Relaxed structures: Ca2RhAgN

In Ca2RhAgN, a fraction x of the Ca atoms was replaced by Sr. Every composition used one cell of 10 atoms with 4 of these sites, and the atoms and the lattice relaxed.

Ca2RhAgN (P4/mmm), relaxed in PBEsol (our DFT code):
{"group": "P4/mmm", "cell": {"a": 4.974, "c": 3.767}, "sites": [["Ag", "1c", 0.5, 0.5, 0], ["Ca", "2e", 0, 0.5, 0.5], ["N", "1b", 0, 0, 0.5], ["Rh", "1a", 0, 0, 0]]}

Ca2RhAgN (P4/mmm), relaxed in BEEF-vdW (VASP):
{"group": "P4/mmm", "cell": {"a": 5.104, "c": 3.843}, "sites": [["Ag", "1c", 0.5, 0.5, 0], ["Ca", "2e", 0, 0.5, 0.5], ["N", "1b", 0, 0, 0.5], ["Rh", "1a", 0, 0, 0]]}

Ca2RhAgN (P4/mmm), relaxed in r2SCAN+SOC (our DFT code):
{"group": "P4/mmm", "cell": {"a": 5.023, "c": 3.791}, "sites": [["Ag", "1c", 0.5, 0.5, 0], ["Ca", "2e", 0, 0.5, 0.5], ["N", "1b", 0, 0, 0.5], ["Rh", "1a", 0, 0, 0]]}

Ca2RhAgN (P4/mmm), relaxed in HSE06 (our DFT code):
{"group": "P4/mmm", "cell": {"a": 5.074, "c": 3.766}, "sites": [["Ag", "1c", 0.5, 0.5, 0], ["Ca", "2e", 0, 0.5, 0.5], ["N", "1b", 0, 0, 0.5], ["Rh", "1a", 0, 0, 0]]}

Ca2RhAgN (P4/mmm), relaxed in LDA (SIESTA):
{"group": "P4/mmm", "cell": {"a": 4.878, "c": 3.755}, "sites": [["Ag", "1c", 0.5, 0.5, 0], ["Ca", "2e", 0, 0.5, 0.5], ["N", "1b", 0, 0, 0.5], ["Rh", "1a", 0, 0, 0]]}

SrCa3Rh2Ag2N2 (Fmmm), relaxed in PBEsol (our DFT code):
{"group": "Fmmm", "cell": {"a": 7.534, "b": 10.037, "c": 10.243}, "sites": [["Ag", "8e", 0.25, 0.25, 0], ["Ca", "4a", 0, 0, 0], ["Ca", "8c", 0, 0.25, 0.25], ["N", "8i", 0, 0, 0.2436], ["Rh", "8d", 0.25, 0, 0.25], ["Sr", "4b", 0, 0, 0.5]]}

SrCa3Rh2Ag2N2 (Fmmm), relaxed in r2SCAN+SOC (our DFT code):
{"group": "Fmmm", "cell": {"a": 7.584, "b": 10.14, "c": 10.355}, "sites": [["Ag", "8e", 0.25, 0.25, 0], ["Ca", "4a", 0, 0, 0], ["Ca", "8c", 0, 0.25, 0.25], ["N", "8i", 0, 0, 0.2437], ["Rh", "8d", 0.25, 0, 0.25], ["Sr", "4b", 0, 0, 0.5]]}

SrCa3Rh2Ag2N2 (Fmmm), relaxed in HSE06 (our DFT code):
{"group": "Fmmm", "cell": {"a": 7.534, "b": 10.251, "c": 10.44}, "sites": [["Ag", "8e", 0.25, 0.25, 0], ["Ca", "4a", 0, 0, 0], ["Ca", "8c", 0, 0.25, 0.25], ["N", "8i", 0, 0, 0.2445], ["Rh", "8d", 0.25, 0, 0.25], ["Sr", "4b", 0, 0, 0.5]]}

SrCaRhAgN (Pmmm), relaxed in r2SCAN (our DFT code):
{"group": "Pmmm", "cell": {"a": 3.794, "b": 5.119, "c": 5.331}, "sites": [["Ag", "1g", 0, 0.5, 0.5], ["Ca", "1f", 0.5, 0.5, 0], ["N", "1b", 0.5, 0, 0], ["Rh", "1a", 0, 0, 0], ["Sr", "1d", 0.5, 0, 0.5]]}

SrCaRhAgN (Pmmm), relaxed in PBEsol (our DFT code):
{"group": "Pmmm", "cell": {"a": 3.769, "b": 5.064, "c": 5.267}, "sites": [["Ag", "1g", 0, 0.5, 0.5], ["Ca", "1f", 0.5, 0.5, 0], ["N", "1b", 0.5, 0, 0], ["Rh", "1a", 0, 0, 0], ["Sr", "1d", 0.5, 0, 0.5]]}

SrCaRhAgN (Pmmm), relaxed in BEEF-vdW (VASP):
{"group": "Pmmm", "cell": {"a": 3.846, "b": 5.201, "c": 5.405}, "sites": [["Ag", "1g", 0, 0.5, 0.5], ["Ca", "1f", 0.5, 0.5, 0], ["N", "1b", 0.5, 0, 0], ["Rh", "1a", 0, 0, 0], ["Sr", "1d", 0.5, 0, 0.5]]}

SrCaRhAgN (Pmmm), relaxed in r2SCAN+SOC (our DFT code):
{"group": "Pmmm", "cell": {"a": 3.794, "b": 5.118, "c": 5.33}, "sites": [["Ag", "1g", 0, 0.5, 0.5], ["Ca", "1f", 0.5, 0.5, 0], ["N", "1b", 0.5, 0, 0], ["Rh", "1a", 0, 0, 0], ["Sr", "1d", 0.5, 0, 0.5]]}

SrCaRhAgN (Pmmm), relaxed in HSE06 (our DFT code):
{"group": "Pmmm", "cell": {"a": 3.769, "b": 5.177, "c": 5.362}, "sites": [["Ag", "1g", 0, 0.5, 0.5], ["Ca", "1f", 0.5, 0.5, 0], ["N", "1b", 0.5, 0, 0], ["Rh", "1a", 0, 0, 0], ["Sr", "1d", 0.5, 0, 0.5]]}

SrCaRhAgN (Pmmm), relaxed in LDA (SIESTA):
{"group": "Pmmm", "cell": {"a": 3.755, "b": 4.966, "c": 5.175}, "sites": [["Ag", "1g", 0, 0.5, 0.5], ["Ca", "1f", 0.5, 0.5, 0], ["N", "1b", 0.5, 0, 0], ["Rh", "1a", 0, 0, 0], ["Sr", "1d", 0.5, 0, 0.5]]}

Sr3CaRh2Ag2N2 (Fmmm), relaxed in PBEsol (our DFT code):
{"group": "Fmmm", "cell": {"a": 7.537, "b": 10.408, "c": 10.609}, "sites": [["Ag", "8d", 0.25, 0, 0.25], ["Ca", "4b", 0, 0, 0.5], ["N", "8h", 0, 0.2437, 0.5], ["Rh", "8e", 0.25, 0.25, 0], ["Sr", "4a", 0, 0, 0], ["Sr", "8c", 0, 0.25, 0.25]]}

Sr3CaRh2Ag2N2 (Fmmm), relaxed in r2SCAN+SOC (our DFT code):
{"group": "Fmmm", "cell": {"a": 7.591, "b": 10.526, "c": 10.737}, "sites": [["Ag", "8d", 0.25, 0, 0.25], ["Ca", "4b", 0, 0, 0.5], ["N", "8h", 0, 0.2438, 0.5], ["Rh", "8e", 0.25, 0.25, 0], ["Sr", "4a", 0, 0, 0], ["Sr", "8c", 0, 0.25, 0.25]]}

Sr3CaRh2Ag2N2 (Fmmm), relaxed in HSE06 (our DFT code):
{"group": "Fmmm", "cell": {"a": 7.541, "b": 10.625, "c": 10.808}, "sites": [["Ag", "8d", 0.25, 0, 0.25], ["Ca", "4b", 0, 0, 0.5], ["N", "8h", 0, 0.2447, 0.5], ["Rh", "8e", 0.25, 0.25, 0], ["Sr", "4a", 0, 0, 0], ["Sr", "8c", 0, 0.25, 0.25]]}

Sr2RhAgN (P4/mmm), relaxed in r2SCAN (our DFT code):
{"group": "P4/mmm", "cell": {"a": 5.408, "c": 3.797}, "sites": [["Ag", "1c", 0.5, 0.5, 0], ["N", "1b", 0, 0, 0.5], ["Rh", "1a", 0, 0, 0], ["Sr", "2e", 0, 0.5, 0.5]]}

Sr2RhAgN (P4/mmm), relaxed in PBEsol (our DFT code):
{"group": "P4/mmm", "cell": {"a": 5.342, "c": 3.771}, "sites": [["Ag", "1c", 0.5, 0.5, 0], ["N", "1b", 0, 0, 0.5], ["Rh", "1a", 0, 0, 0], ["Sr", "2e", 0, 0.5, 0.5]]}

Sr2RhAgN (P4/mmm), relaxed in r2SCAN+SOC (our DFT code):
{"group": "P4/mmm", "cell": {"a": 5.407, "c": 3.798}, "sites": [["Ag", "1c", 0.5, 0.5, 0], ["N", "1b", 0, 0, 0.5], ["Rh", "1a", 0, 0, 0], ["Sr", "2e", 0, 0.5, 0.5]]}

Sr2RhAgN (P4/mmm), relaxed in HSE06 (our DFT code):
{"group": "P4/mmm", "cell": {"a": 5.447, "c": 3.772}, "sites": [["Ag", "1c", 0.5, 0.5, 0], ["N", "1b", 0, 0, 0.5], ["Rh", "1a", 0, 0, 0], ["Sr", "2e", 0, 0.5, 0.5]]}

Sr2RhAgN (P4/mmm), relaxed in LDA (SIESTA):
{"group": "P4/mmm", "cell": {"a": 5.241, "c": 3.755}, "sites": [["Ag", "1c", 0.5, 0.5, 0], ["N", "1b", 0, 0, 0.5], ["Rh", "1a", 0, 0, 0], ["Sr", "2e", 0, 0.5, 0.5]]}
